Relaxed structures: NiAl

In NiAl, every Ni atom was replaced by Co, Ru or Rh. Each began in the structure of NiAl, and the atoms and the lattice relaxed within its symmetry.

RuAl (Pm-3m), held on the lattice of NiAl, relaxed in PBEsol (VASP):
{"group": "Pm-3m", "cell": {"a": 2.862}, "sites": [["Al", "1b", 0.5, 0.5, 0.5], ["Ru", "1a", 0, 0, 0]]}

RuAl (Pm-3m), held on the lattice of NiAl, relaxed in PBE (Quantum ESPRESSO):
{"group": "Pm-3m", "cell": {"a": 2.892}, "sites": [["Al", "1b", 0.5, 0.5, 0.5], ["Ru", "1a", 0, 0, 0]]}
